Relaxed structures from a DFT study of As on Ti's site in SrTiO3 (Pm-3m)

They can include metastable forms and reference structures, such as a clean host or a free molecule. Learned potentials proposed many of the starting structures, and made any amorphous part.

A periodic cell (1 As, 36 O, 12 Sr and 11 Ti atoms, charge +1), relaxed in r2SCAN:
60
Lattice="3.9067 7.8133 3.9067 3.9067 3.9067 -7.8133 -3.9067 7.8133 -3.9067" pbc="T T T"
O 0.003 9.79 -9.761
Ti 1.962 9.753 -9.757
As 1.95 13.673 -9.769
O 1.953 13.676 -7.922
O 1.961 5.856 -7.815
Sr 0.001 7.811 -7.81
Sr 3.914 7.799 -7.805
O 1.951 9.784 -7.818
Sr 0.008 11.732 -7.818
Sr 3.896 11.728 -7.821
Sr 3.896 15.615 -7.82
O 1.96 3.906 -5.866
O 0.018 5.86 -5.866
Ti 1.935 5.861 -5.857
O 4.008 5.858 -5.866
O -1.959 7.813 -5.85
O 1.969 7.808 -5.868
Ti -1.953 9.768 -5.879
Ti 1.951 9.765 -5.858
O 3.912 9.75 -5.854
O 1.958 11.724 -5.878
O 3.909 13.674 -5.877
Ti 5.859 13.67 -5.859
O 1.959 15.627 -5.871
O -0.006 9.759 -5.849
Ti 1.951 13.669 -5.841
O 1.944 1.95 -3.887
Sr 0.005 3.906 -3.905
O -1.952 5.879 -3.905
O 1.969 5.854 -3.914
Sr -3.896 7.825 -3.897
Sr -0.004 7.821 -3.897
Sr 3.906 7.8 -3.917
O 5.857 9.747 -3.91
O 1.936 9.773 -3.9
Sr -0.011 11.709 -3.905
Sr 3.9 11.72 -3.909
O 1.962 13.675 -3.928
O -1.95 9.767 -3.802
O -1.955 3.932 -1.954
O -0.004 5.875 -1.959
Ti 1.953 5.858 -1.957
O 3.913 5.868 -1.966
O -1.952 7.92 -1.955
Ti 1.967 9.763 -1.955
Ti 5.879 9.766 -1.974
O -1.953 11.616 -1.952
O -0.003 13.65 -1.959
O -0.002 1.953 -1.939
O 1.949 3.901 -1.937
O 1.936 7.818 -1.946
O -0.106 9.771 -1.948
O 3.887 9.765 -1.949
O 1.946 11.719 -1.949
Ti 1.932 13.673 -1.931
O 1.955 5.842 0.003
Sr 3.903 7.812 -0.002
O 1.944 9.77 0.002
Ti 1.943 5.869 1.942
O 1.955 7.788 1.954

A periodic cell (1 As, 36 O, 12 Sr and 11 Ti atoms, charge -1), relaxed in r2SCAN:
60
Lattice="3.9067 7.8133 3.9067 3.9067 3.9067 -7.8133 -3.9067 7.8133 -3.9067" pbc="T T T"
O 2.051 7.816 -9.617
O 2.124 15.757 -9.507
O 2.032 9.92 -7.823
Sr -0.019 11.704 -7.832
O 1.894 13.358 -7.723
O 1.865 15.605 -6.053
O 3.825 5.92 -5.954
O 1.842 7.806 -6.025
O 0.024 9.864 -5.96
Ti 1.944 5.882 -5.877
Ti -1.956 9.793 -5.887
Ti 1.948 9.794 -5.865
Ti 1.95 13.684 -5.879
O 3.917 13.772 -5.926
O 3.917 9.672 -5.818
O 0.002 13.548 -5.784
O 3.907 17.466 -5.811
O 2.012 3.893 -5.68
O -1.833 7.803 -5.731
O 2.059 11.681 -5.639
O -1.832 9.91 -3.99
O 2.004 6.022 -3.903
Sr 0.006 7.807 -3.924
Sr 3.909 7.813 -3.948
O 1.917 9.567 -3.916
O 5.915 10.002 -3.891
Sr -0.004 11.733 -3.923
Sr 3.91 11.726 -3.895
O 5.78 13.521 -3.92
O 2.023 13.804 -3.904
Sr 3.895 15.633 -3.92
O 1.904 17.4 -3.927
O -2.069 7.764 -2.176
O 1.868 3.898 -2.143
O 1.843 11.693 -2.121
Ti -1.941 5.832 -1.957
O 0.007 5.948 -2.011
Ti 1.966 5.885 -1.968
As -1.925 9.667 -1.97
Ti 1.961 9.779 -1.972
O 3.919 9.822 -2.022
Ti 5.864 9.795 -1.982
Ti 1.946 13.703 -1.965
O 0.024 13.827 -2.025
O 0.09 9.524 -1.89
O 3.894 13.557 -1.899
O 2.107 7.771 -1.786
Sr -0.001 3.89 -0.001
O 1.893 5.683 -0.003
Sr 0.014 7.782 0.004
Sr 3.93 7.825 -0.009
O 2.038 9.933 -0.003
Sr 0.032 11.716 0.012
Sr 3.914 11.73 -0.022
O 1.906 13.488 -0.012
O 1.876 7.848 1.781
Ti 1.955 5.838 1.942
Ti 1.946 9.739 1.937
O 3.918 9.684 2.014
Sr 3.896 7.827 3.877

A periodic cell (1 As, 78 O, 26 Sr and 25 Ti atoms, charge +1), relaxed in r2SCAN:
130
Lattice="11.72 3.9067 0 0 11.72 -3.9067 3.9067 0 11.72" pbc="T T T"
O 0.004 5.873 -1.955
O 5.854 7.821 -1.951
Ti 1.955 9.748 -1.953
O 3.896 9.789 -1.952
Ti 5.86 9.771 -1.956
O 7.811 9.781 -1.955
Ti 9.768 9.764 -1.955
O 9.765 11.727 -1.961
O 1.952 11.821 -1.951
O 7.784 13.682 -1.954
Ti 9.78 13.676 -1.956
O 11.718 13.694 -1.953
O 1.952 7.842 -1.944
O 5.84 11.733 -1.95
Sr 0.009 0.007 0.008
O 5.837 1.956 0.01
Sr 3.898 3.896 0.01
Sr 7.81 3.906 -0.007
O 1.956 5.848 0.006
O 5.872 5.861 0.005
O 9.788 5.858 -0.001
Sr 3.912 7.818 0
Sr 7.81 7.818 -0.002
Sr 11.727 7.806 0.01
O 1.948 9.779 -0.005
O 5.861 9.769 0.003
O 9.765 9.762 -0.003
Sr 3.897 11.725 -0.011
Sr 7.818 11.713 0.002
Sr 11.711 11.718 0
O 9.753 13.671 -0.005
O 1.951 1.952 0.102
Ti 5.877 1.951 1.948
O 9.778 3.911 1.948
O 1.951 7.785 1.946
O 9.786 7.799 1.95
O 1.953 11.72 1.932
As 1.951 1.953 1.953
O 3.803 1.955 1.954
O 1.951 3.805 1.95
O 5.847 3.901 1.958
O 3.906 5.839 1.952
Ti 1.947 5.878 1.953
Ti 5.844 5.858 1.954
O 7.843 5.85 1.953
Ti 9.749 5.858 1.959
O 11.821 5.857 1.953
O 5.86 7.805 1.959
O 11.729 9.743 1.952
Ti 1.949 9.78 1.952
O 3.901 9.753 1.955
Ti 5.859 9.766 1.954
O 7.815 9.752 1.955
Ti 9.767 9.761 1.956
O 5.858 11.718 1.965
O 9.772 11.711 1.953
O 7.804 13.667 1.953
Ti 9.766 13.674 1.953
O 11.718 13.661 1.952
O 1.952 1.954 3.804
O 5.84 1.954 3.907
Sr 3.896 3.897 3.897
Sr 7.815 3.907 3.914
Sr 11.726 3.915 3.899
O 1.958 5.842 3.894
O 5.87 5.857 3.907
O 9.789 5.857 3.897
Sr 3.909 7.817 3.91
Sr 7.812 7.816 3.912
Sr 11.727 7.806 3.901
O 5.858 9.772 3.915
O 9.766 9.764 3.905
Sr 3.908 11.714 3.908
Sr 7.816 11.713 3.906
Sr 11.714 11.719 3.914
O 9.753 13.674 3.909
O 13.667 13.673 3.898
O 3.901 1.948 5.844
Ti 5.856 1.948 5.845
O 11.732 5.856 5.841
O 13.677 7.803 5.836
O 13.674 11.718 5.848
O 5.86 3.901 5.874
O 9.769 3.903 5.86
O 3.91 5.859 5.857
Ti 5.861 5.857 5.859
O 7.821 5.856 5.853
Ti 9.769 5.861 5.859
Ti 13.674 5.864 5.875
O 5.859 7.814 5.872
O 9.767 7.81 5.86
O 3.902 9.767 5.862
Ti 5.861 9.766 5.864
O 7.811 9.766 5.863
Ti 9.766 9.765 5.86
O 11.721 9.765 5.859
Ti 13.673 9.764 5.856
O 5.857 11.729 5.885
O 9.763 11.721 5.859
Ti 9.759 13.673 5.861
O 11.711 13.678 5.865
Ti 13.671 13.676 5.86
O 5.851 1.951 7.844
Sr 3.907 3.911 7.812
Sr 7.815 3.909 7.811
Sr 11.714 3.906 7.816
O 5.865 5.86 7.822
O 9.777 5.86 7.811
O 13.683 5.86 7.783
Sr 3.904 7.81 7.809
Sr 7.816 7.812 7.809
Sr 11.717 7.816 7.813
O 5.854 9.784 7.826
O 9.766 9.767 7.815
O 13.676 9.76 7.805
Sr 7.805 11.726 7.821
Sr 11.719 11.716 7.805
O 13.661 13.676 7.812
Ti 5.858 1.948 9.752
O 3.911 1.956 9.782
O 7.799 1.957 9.785
O 5.859 3.907 9.789
O 9.762 3.91 9.768
O 13.673 3.911 9.751
Ti 5.861 5.847 9.771
O 7.813 5.872 9.771
Ti 9.765 5.86 9.77
O 11.728 5.864 9.767
Ti 13.677 5.861 9.781
O 13.674 7.814 9.755

A periodic cell (1 As, 78 O, 26 Sr and 25 Ti atoms, charge -1), relaxed in r2SCAN:
130
Lattice="11.72 3.9067 0 0 11.72 -3.9067 3.9067 0 11.72" pbc="T T T"
O 1.867 11.691 -2.197
O 9.689 11.701 -2.078
Ti 9.766 9.749 -1.963
O 3.917 9.847 -1.983
O 7.823 13.735 -1.995
Ti 9.761 13.669 -1.955
O 7.828 9.635 -1.905
Ti 1.96 9.729 -1.932
Ti 5.875 9.775 -1.945
O 11.729 13.587 -1.902
O 2.04 7.819 -1.803
O 6.02 11.682 -1.831
O 2.086 2.08 -0.063
Sr 3.908 3.917 0.004
Sr 7.798 3.895 0.004
O 1.905 5.728 -0.002
O 9.644 5.71 -0.001
O 5.909 5.966 0.005
Sr 3.922 7.818 0.014
Sr 7.815 7.801 0
Sr 11.73 7.792 0.02
O 5.832 9.632 0.006
O 9.812 9.895 0.016
O 1.999 9.966 -0.003
Sr 3.943 11.687 0.034
Sr 7.833 11.71 0.015
Sr 11.707 11.706 0.007
O 9.731 13.53 0.01
O 5.733 3.887 1.84
O 11.607 5.901 1.834
O 9.662 7.816 1.838
O 1.868 7.874 1.786
O 5.809 11.716 1.833
As 2.01 1.811 1.912
Ti 9.757 5.845 1.947
O 3.925 6.037 1.903
Ti 9.775 9.754 1.949
O 7.821 9.862 1.925
O 11.721 13.768 1.915
O 3.986 1.702 2.003
Ti 5.871 1.944 1.959
O 7.778 5.754 2.023
Ti 1.967 5.872 1.96
Ti 5.857 5.865 1.964
O 3.918 9.7 1.995
O 11.713 9.713 2.007
Ti 1.95 9.766 1.969
Ti 5.878 9.759 1.972
O 7.822 13.606 2.014
Ti 9.77 13.664 1.964
O 9.806 3.882 2.108
O 5.974 7.817 2.082
O 9.837 11.725 2.093
O 2.11 4.089 2.208
O 13.748 15.609 2.224
O 5.924 2.066 3.913
Sr 3.927 3.89 3.93
Sr 7.813 3.905 3.919
Sr 11.689 3.881 3.916
O 5.793 5.718 3.915
O 9.812 5.983 3.921
Sr 3.925 7.824 3.907
Sr 7.83 7.803 3.917
Sr 11.751 7.776 3.867
O 9.739 9.63 3.917
O 5.903 9.88 3.909
O 13.711 10.023 3.946
Sr 3.917 11.704 3.932
Sr 7.823 11.709 3.909
Sr 11.71 11.714 3.913
O 13.639 13.484 3.933
O 9.837 13.796 3.909
O 1.9 1.626 4.038
O 9.693 3.904 5.737
O 5.802 7.801 5.721
O 13.616 7.81 5.685
O 9.71 11.709 5.745
O 3.921 2.02 5.843
O 7.805 5.922 5.815
O 3.913 9.818 5.83
O 11.724 9.816 5.834
Ti 13.683 9.762 5.841
Ti 5.866 1.947 5.872
O 3.907 5.786 5.922
Ti 13.682 5.83 5.863
Ti 5.869 5.862 5.868
Ti 9.776 5.852 5.863
O 7.819 9.694 5.902
Ti 5.862 9.755 5.881
Ti 9.781 9.752 5.854
O 11.73 13.603 5.91
Ti 9.757 13.677 5.863
Ti 13.664 13.65 5.86
O 5.928 3.901 5.994
O 11.708 5.796 5.958
O 9.823 7.804 5.992
O 5.931 11.702 5.978
O 13.733 11.716 6.075
O 5.822 1.807 7.81
Sr 3.905 3.904 7.81
Sr 7.818 3.9 7.816
Sr 11.72 3.908 7.827
O 9.689 5.727 7.822
O 5.909 6.002 7.82
Sr 3.907 7.803 7.825
Sr 7.828 7.807 7.815
Sr 11.722 7.805 7.808
O 5.835 9.597 7.81
O 13.638 9.596 7.834
O 9.811 9.87 7.819
Sr 7.84 11.687 7.794
Sr 11.717 11.711 7.81
O 9.736 13.541 7.81
O 13.721 13.81 7.832
Sr 15.588 15.611 7.795
O 13.729 6.027 7.855
O 5.788 3.902 9.621
O 13.619 3.896 9.64
O 7.83 2.008 9.683
O 3.916 5.933 9.73
O 11.709 5.925 9.701
O 9.683 7.794 9.656
O 3.914 1.869 9.846
Ti 5.857 1.937 9.764
Ti 5.86 5.837 9.778
O 7.807 5.773 9.828
Ti 9.764 5.867 9.77
Ti 13.667 5.858 9.765
O 9.832 3.897 9.897
O 13.774 7.802 9.95

A periodic cell (1 As, 36 O, 12 Sr and 11 Ti atoms, charge -1), relaxed in r2SCAN:
60
Lattice="3.9067 7.8133 3.9067 3.9067 3.9067 -7.8133 -3.9067 7.8133 -3.9067" pbc="T T T"
Ti 1.962 9.746 -9.751
As 1.947 13.676 -9.765
Sr 3.905 7.81 -7.811
O 1.969 9.749 -7.817
Sr -0.005 11.719 -7.81
Sr 3.903 15.618 -7.815
O 1.905 13.662 -7.719
O -0.015 5.897 -5.856
Ti 1.926 5.852 -5.864
O 3.814 5.891 -5.852
O 1.932 7.826 -5.864
Ti -1.958 9.765 -5.884
O 0.01 9.78 -5.897
O 3.907 9.793 -5.871
O 3.907 13.66 -5.862
O 5.844 15.603 -5.872
O 3.898 17.551 -5.857
O 5.885 7.907 -5.812
Ti 1.945 9.757 -5.849
O 1.949 11.71 -5.836
O -0.013 13.662 -5.818
Ti 1.958 13.659 -5.835
O 1.953 15.626 -5.834
O -1.926 9.799 -4.002
O 1.949 1.979 -3.923
O 1.928 5.88 -3.898
Sr -3.905 7.814 -3.907
Sr -0.005 7.815 -3.903
Sr 3.907 7.805 -3.907
O 1.984 9.749 -3.918
O 5.864 9.808 -3.897
Sr 0.001 11.712 -3.905
Sr 3.9 11.715 -3.899
O 1.957 13.655 -3.891
O 5.839 13.676 -3.911
Sr 3.9 15.62 -3.898
O 1.958 3.918 -1.983
Ti 1.96 5.855 -1.962
O -1.981 7.717 -2.003
O 1.969 7.803 -1.951
O 3.925 9.741 -1.96
O 0.098 9.771 -1.974
Ti 5.872 9.757 -1.967
O 1.993 11.719 -1.965
O 0.009 13.699 -1.957
O 1.954 15.631 -1.977
O -0.001 5.831 -1.945
Ti 1.977 9.758 -1.946
O 5.832 11.727 -1.944
Ti 1.942 13.668 -1.937
O 1.934 5.877 0.002
Sr -0.001 7.808 0
Sr 3.915 7.809 -0.007
O 1.972 9.76 0.002
Sr 3.913 11.715 -0.005
O 1.95 13.632 -0.011
Ti 1.943 5.881 1.939
O 3.903 9.775 1.947
O 1.964 7.833 1.96
Ti 1.954 9.767 1.955

A periodic cell (1 As, 36 O, 12 Sr and 11 Ti atoms, charge +1), relaxed in HSE06:
60
Lattice="3.9067 7.8133 3.9067 3.9067 3.9067 -7.8133 -3.9067 7.8133 -3.9067" pbc="T T T"
O 1.95 7.839 -9.769
O 0.001 9.784 -9.762
O 1.953 15.526 -9.765
Ti 1.969 9.731 -9.748
O 1.952 13.675 -7.921
O 1.96 5.858 -7.818
Sr 0.002 7.812 -7.804
O 1.95 9.78 -7.819
Sr 0.025 11.745 -7.828
Sr 3.879 11.741 -7.838
Sr 3.881 15.593 -7.837
O 1.96 3.904 -5.864
O 0.02 5.859 -5.866
Ti 1.905 5.862 -5.856
O 4.009 5.859 -5.863
O 1.97 7.808 -5.867
Ti -1.95 9.769 -5.908
Ti 1.948 9.764 -5.856
O 3.913 9.755 -5.852
O 1.961 11.724 -5.874
O 3.911 13.672 -5.871
Ti 5.859 13.67 -5.859
O 1.96 15.628 -5.868
O -0.006 9.758 -5.849
Ti 1.947 13.668 -5.814
O 1.944 1.95 -3.885
Sr 0.007 3.905 -3.907
O -1.953 5.875 -3.906
O 1.968 5.853 -3.914
Sr -3.883 7.845 -3.882
Sr -0.017 7.838 -3.884
Sr 3.92 7.786 -3.928
O 1.939 9.773 -3.901
O 5.859 9.75 -3.908
Sr -0.026 11.693 -3.893
Sr 3.9 11.719 -3.905
O 1.962 13.675 -3.93
O -1.953 9.767 -3.802
O -0.005 5.871 -1.962
Ti 1.955 5.859 -1.958
O 3.913 5.868 -1.964
O -1.954 7.916 -1.956
As -1.956 9.766 -1.955
O -0.105 9.769 -1.951
Ti 1.996 9.761 -1.957
Ti 5.894 9.765 -1.991
O 1.946 11.721 -1.951
O -0.002 13.655 -1.959
O -0.003 1.954 -1.943
O 1.947 3.901 -1.939
O 1.937 7.817 -1.946
O 3.885 9.767 -1.948
Ti 1.915 13.672 -1.915
O 1.947 15.624 -1.947
Sr 0.022 3.882 0.022
O 1.956 5.846 0.005
Sr 3.904 7.814 -0.008
O 1.945 9.768 0.004
Ti 1.936 5.892 1.936
O 1.955 7.788 1.953

A periodic cell (1 As, 36 O, 12 Sr and 11 Ti atoms, charge -1), relaxed in HSE06:
60
Lattice="3.9067 7.8133 3.9067 3.9067 3.9067 -7.8133 -3.9067 7.8133 -3.9067" pbc="T T T"
O 2.039 7.839 -9.607
O 2.157 15.826 -9.527
Sr 0 11.739 -7.851
O 2.005 9.945 -7.82
O 1.944 13.309 -7.605
O 3.732 5.855 -5.998
O 1.829 7.792 -6.018
O 1.869 15.618 -6.026
Ti 1.952 5.895 -5.892
O 3.91 9.671 -5.851
Ti -1.944 9.803 -5.937
O 0.02 9.85 -5.925
Ti 1.96 9.824 -5.863
Ti 5.833 13.627 -5.867
Ti 1.955 13.702 -5.884
O 3.919 13.796 -5.869
O -0.004 13.568 -5.78
O 3.902 17.52 -5.817
O 1.954 3.865 -5.663
O -1.84 7.804 -5.705
O 2.045 11.66 -5.58
Sr 0.062 7.779 -3.978
Sr 3.95 7.793 -3.985
O 1.999 6.002 -3.892
O 1.976 9.541 -3.909
O -1.831 9.882 -3.93
O 5.873 10.005 -3.873
Sr 3.898 11.74 -3.88
Sr 0.003 11.755 -3.94
O 5.747 13.521 -3.929
O 1.991 13.799 -3.857
Sr 3.906 15.636 -3.932
O 1.915 17.399 -3.89
O -1.988 7.772 -2.229
O 1.886 3.872 -2.099
As -1.808 9.604 -2.114
O 1.819 11.663 -2.113
Ti -1.93 5.8 -1.978
O 0.012 5.912 -1.994
Ti 1.976 5.911 -1.97
O 0.061 9.52 -1.994
Ti 1.991 9.792 -1.99
O 3.898 9.805 -1.976
Ti 5.872 9.819 -2.007
Ti 1.95 13.733 -1.974
O 0.013 13.864 -1.984
O 0.013 1.884 -1.894
O 3.855 13.547 -1.887
O 2.068 7.764 -1.785
Sr 0.006 3.892 -0.012
O 1.914 5.711 -0.003
Sr 0.022 7.78 -0.006
Sr 3.918 7.824 -0.016
O 1.977 9.922 -0.008
Sr 0.033 11.707 0.004
Sr 3.9 11.731 -0.014
O 1.898 13.472 0.009
O 1.862 7.88 1.791
Ti 1.965 5.837 1.924
Sr 3.896 7.831 3.862

A periodic cell (1 As, 36 O, 12 Sr and 11 Ti atoms, charge +1), relaxed in DD-RSH-CAM:
60
Lattice="3.9067 7.8133 3.9067 3.9067 3.9067 -7.8133 -3.9067 7.8133 -3.9067" pbc="T T T"
O -0.001 9.788 -9.76
As 1.952 13.673 -9.767
Ti 1.971 9.715 -9.747
O 1.953 13.673 -7.93
O 1.961 5.858 -7.82
Sr 0 7.811 -7.807
Sr 3.941 7.775 -7.777
O 1.946 9.783 -7.821
Sr 0.031 11.761 -7.84
Sr 3.871 11.755 -7.847
Sr 3.87 15.577 -7.848
O 0.026 5.857 -5.869
Ti 1.89 5.863 -5.855
O 4.02 5.861 -5.862
O -1.955 7.809 -5.851
O 1.97 7.809 -5.87
Ti -1.951 9.77 -5.924
Ti 1.947 9.765 -5.853
O 3.914 9.751 -5.853
O 1.959 11.724 -5.882
O 3.913 13.673 -5.872
Ti 5.858 13.67 -5.86
O 1.954 15.631 -5.87
O -0.006 9.758 -5.848
Ti 1.948 13.667 -5.795
O 1.943 1.949 -3.88
Sr 0.009 3.905 -3.902
O -1.948 5.879 -3.91
O 1.968 5.853 -3.913
Sr 3.927 7.772 -3.944
Sr -3.87 7.862 -3.869
Sr -0.024 7.851 -3.871
O 5.854 9.748 -3.905
O 1.936 9.773 -3.901
Sr -0.034 11.68 -3.883
Sr 3.894 11.719 -3.912
O 1.963 13.677 -3.934
O -1.952 9.768 -3.792
O -1.955 3.935 -1.954
O -0.007 5.874 -1.961
Ti 1.956 5.859 -1.96
O 3.913 5.868 -1.969
O -1.953 7.922 -1.955
O -0.115 9.767 -1.952
Ti 2.014 9.761 -1.958
Ti 5.907 9.765 -2.002
O -1.951 11.613 -1.951
O 1.947 11.724 -1.951
O 5.864 11.716 -1.958
O 0.001 13.652 -1.959
O -0.007 1.953 -1.942
O 1.946 3.902 -1.933
O 1.934 7.817 -1.945
O 3.88 9.769 -1.946
Ti 1.903 13.672 -1.904
O 1.959 5.843 0.006
Sr 3.903 7.812 -0.007
O 1.945 9.767 0.005
Ti 1.932 5.907 1.932
O 1.956 7.784 1.955

A periodic cell (1 As, 36 O, 12 Sr and 11 Ti atoms, charge -1), relaxed in DD-RSH-CAM:
60
Lattice="3.9067 7.8133 3.9067 3.9067 3.9067 -7.8133 -3.9067 7.8133 -3.9067" pbc="T T T"
O -0.007 9.738 -9.727
O 2.019 7.842 -9.633
Sr 0.008 11.748 -7.851
O 2.002 9.927 -7.823
O 1.953 13.341 -7.599
O 3.708 5.833 -5.99
O 1.849 7.8 -5.989
O 1.885 15.625 -5.995
Ti 1.944 5.878 -5.891
O 3.907 9.697 -5.857
Ti -1.937 9.79 -5.929
O 0.02 9.839 -5.933
Ti 1.961 9.808 -5.86
Ti 5.832 13.634 -5.862
Ti 1.962 13.692 -5.876
O 3.919 13.783 -5.858
O -0.006 13.588 -5.789
O 1.92 3.866 -5.698
O -1.854 7.809 -5.748
O 2.027 11.662 -5.604
Sr 0.073 7.766 -3.987
Sr 3.958 7.774 -3.994
Sr -0.001 3.916 -3.915
O 1.981 5.967 -3.89
O 1.977 9.574 -3.909
O -1.812 9.828 -3.942
O 5.869 9.976 -3.872
Sr 3.896 11.739 -3.886
Sr 0.012 11.762 -3.942
O 5.744 13.558 -3.93
O 1.976 13.773 -3.856
Sr 3.907 15.632 -3.92
O 1.916 17.441 -3.896
O -1.957 7.777 -2.208
O 1.909 3.878 -2.052
As -1.779 9.584 -2.125
O 1.824 11.664 -2.086
Ti -1.927 5.795 -1.975
O 0.01 5.892 -1.987
Ti 1.976 5.898 -1.965
O 0.051 9.527 -2.008
Ti 2.002 9.775 -1.987
O 3.891 9.794 -1.971
Ti 5.871 9.807 -1.999
Ti 1.947 13.719 -1.972
O 0.012 13.864 -1.975
O 0.014 1.909 -1.892
O 3.841 13.571 -1.892
O 2.053 7.771 -1.823
O -1.762 11.934 -1.761
Sr 0.011 3.888 -0.001
O 1.918 5.764 -0.006
Sr 0.025 7.781 0.003
Sr 3.915 7.821 -0.016
O 1.966 9.893 -0.01
Sr 0.023 11.705 -0.013
O 1.899 13.502 0.01
O 1.876 7.885 1.826
Ti 1.97 5.852 1.931
Sr 3.898 7.824 3.865

A periodic cell (36 O, 12 Sr and 12 Ti atoms), relaxed in DD-RSH-CAM:
60
Lattice="3.9067 7.8133 3.9067 3.9067 3.9067 -7.8133 -3.9067 7.8133 -3.9067" pbc="T T T"
O 1.975 7.831 -9.672
O 1.975 15.641 -9.671
Sr -0.005 7.828 -7.814
Sr 3.897 7.814 -7.816
O 1.961 9.842 -7.792
Sr 0.002 11.736 -7.814
Sr 3.899 11.72 -7.816
O 1.924 13.601 -7.79
Ti 1.958 5.892 -5.868
O 3.89 5.896 -5.86
O 1.903 7.796 -5.919
Ti -1.963 9.801 -5.877
O -0.007 9.797 -5.858
Ti 1.947 9.803 -5.864
Ti 5.851 13.641 -5.866
Ti 1.946 13.707 -5.875
O 3.897 13.717 -5.862
O 1.899 15.615 -5.914
O 1.977 3.891 -5.761
O -1.927 7.8 -5.76
O 3.899 9.728 -5.825
O 1.984 11.707 -5.762
O -0.011 13.632 -5.824
O 3.889 17.546 -5.819
Sr -0.003 3.92 -3.914
O 1.963 5.927 -3.885
Sr -0.001 7.832 -3.909
Sr 3.901 7.833 -3.914
O 1.925 9.683 -3.889
O -1.947 9.844 -3.882
O 5.866 9.846 -3.879
Sr -0.005 11.734 -3.912
Sr 3.904 11.733 -3.905
O 5.832 13.597 -3.891
O 1.963 13.744 -3.885
O 1.926 17.5 -3.879
O 1.903 3.894 -2.008
Ti -1.948 5.83 -1.961
O -0.012 5.896 -1.957
Ti 1.952 5.895 -1.961
O -2.004 7.826 -2.006
Ti -1.945 9.739 -1.969
Ti 1.96 9.8 -1.957
O 3.888 9.796 -1.954
Ti 5.868 9.799 -1.968
O 1.9 11.705 -2.015
O -0.015 13.715 -1.954
Ti 1.958 13.708 -1.965
O 1.978 7.796 -1.858
O -0.016 9.726 -1.919
O 3.891 13.628 -1.916
O 1.923 5.784 0.024
Sr 3.905 7.829 -0.001
O 1.96 9.848 0.015
Sr 0 11.72 -0.007
O 1.921 13.6 0.024
Ti 1.95 5.829 1.941
O 1.905 7.831 1.896
O 3.897 9.731 1.99
Sr 3.909 7.815 3.901
